Relaxed structures: PdSe2

In PdSe2, one Pd atom in 8 was replaced by Cu, Pt or Au. All runs used one cell of 24 atoms, in which the atoms and the lattice relaxed.

Pt substituting for Pd in PdSe2 (Pa-3), 1 in 8, relaxed in PBEsol (VASP):
{"group": "R-3", "cell": {"a": 8.687, "c": 21.353}, "sites": [["Pd", "3a", 0, 0, 0], ["Pd", "9d", 0, 0.5, 0.5], ["Pd", "9e", 0, 0.5, 0], ["Pt", "3b", 0, 0, 0.5], ["Se", "6c", 0, 0, 0.1917], ["Se", "6c", 0, 0, 0.3075], ["Se", "18f", 0.0086, 0.7534, 0.0636], ["Se", "18f", 0.0123, 0.7583, 0.5637]]}
